Relaxed structures: LaHg2

The outermost plane of Hg on both faces of a (11-20) film of LaHg2 was replaced by Cu, Ga or Cd. The film has 9 atoms in its cell. They relaxed, at the in-plane lattice that an earlier step gave it.

A (11-20) film of LaHg2, about 8 Å thick, relaxed in PBEsol (VASP):
9
Lattice="8.6748 0 0 0 3.4861 0 0 0 18.0083" pbc="T T F"
Hg 1.463 1.743 6.343
Hg 7.212 1.743 6.343
La 4.337 0 6.653
La 0 0 9.004
Hg 2.85 1.743 9.004
Hg 5.825 1.743 9.004
La 4.337 0 11.356
Hg 1.463 1.743 11.665
Hg 7.212 1.743 11.665

A (11-20) film of LaHg2, about 8 Å thick, relaxed in LDA (CP2K):
9
Lattice="8.6748 0 0 0 3.4861 0 0 0 18.0083" pbc="T T F"
Hg 1.449 1.743 6.407
Hg 7.226 1.743 6.407
La 4.337 0 6.668
La 0 0 9.004
Hg 2.861 1.743 9.004
Hg 5.814 1.743 9.004
La 4.337 0 11.341
Hg 1.449 1.743 11.601
Hg 7.226 1.743 11.601

A (11-20) film of LaHg2, about 8 Å thick, with Cu for the outermost Hg, relaxed in PBEsol (VASP):
9
Lattice="8.6748 0 0 0 3.4861 0 0 0 18.3223" pbc="T T F"
La 4.337 0 6.939
Cu 1.23 1.743 7.042
Cu 7.445 1.743 7.042
La 0 0 9.161
Hg 2.837 1.743 9.161
Hg 5.838 1.743 9.161
Cu 1.23 1.743 11.28
Cu 7.445 1.743 11.28
La 4.337 0 11.384

A (11-20) film of LaHg2, about 8 Å thick, with Cu for the outermost Hg, relaxed in LDA (CP2K):
9
Lattice="8.6748 0 0 0 3.4861 0 0 0 18.3223" pbc="T T F"
La 4.337 0 6.964
Cu 1.22 1.743 7.079
Cu 7.454 1.743 7.079
La 0 0 9.161
Hg 2.833 1.743 9.161
Hg 5.842 1.743 9.161
Cu 1.22 1.743 11.243
Cu 7.454 1.743 11.243
La 4.337 0 11.358

A (11-20) film of LaHg2, about 8 Å thick, with Ga for the outermost Hg, relaxed in PBEsol (VASP):
9
Lattice="8.6748 0 0 0 3.4861 0 0 0 18.3223" pbc="T T F"
Ga 1.442 1.743 6.697
Ga 7.233 1.743 6.697
La 4.337 0 6.758
La 0 0 9.161
Hg 2.84 1.743 9.161
Hg 5.835 1.743 9.161
La 4.337 0 11.565
Ga 1.442 1.743 11.626
Ga 7.233 1.743 11.626

A (11-20) film of LaHg2, about 8 Å thick, with Ga for the outermost Hg, relaxed in LDA (CP2K):
9
Lattice="8.6748 0 0 0 3.4861 0 0 0 18.3223" pbc="T T F"
Ga 1.43 1.743 6.735
Ga 7.245 1.743 6.735
La 4.337 0 6.801
La 0 0 9.161
Hg 2.836 1.743 9.161
Hg 5.839 1.743 9.161
La 4.337 0 11.521
Ga 1.43 1.743 11.587
Ga 7.245 1.743 11.587

A (11-20) film of LaHg2, about 8 Å thick, with Cd for the outermost Hg, relaxed in PBEsol (VASP):
9
Lattice="8.6748 0 0 0 3.4861 0 0 0 18.3223" pbc="T T F"
Cd 1.428 1.743 6.533
Cd 7.247 1.743 6.533
La 4.337 0 6.822
La 0 0 9.161
Hg 2.838 1.743 9.161
Hg 5.836 1.743 9.161
La 4.337 0 11.501
Cd 1.428 1.743 11.789
Cd 7.247 1.743 11.789

A (11-20) film of LaHg2, about 8 Å thick, with Cd for the outermost Hg, relaxed in LDA (CP2K):
9
Lattice="8.6748 0 0 0 3.4861 0 0 0 18.3223" pbc="T T F"
Cd 1.421 1.743 6.566
Cd 7.254 1.743 6.566
La 4.337 0 6.846
La 0 0 9.161
Hg 2.839 1.743 9.161
Hg 5.835 1.743 9.161
La 4.337 0 11.477
Cd 1.421 1.743 11.756
Cd 7.254 1.743 11.756
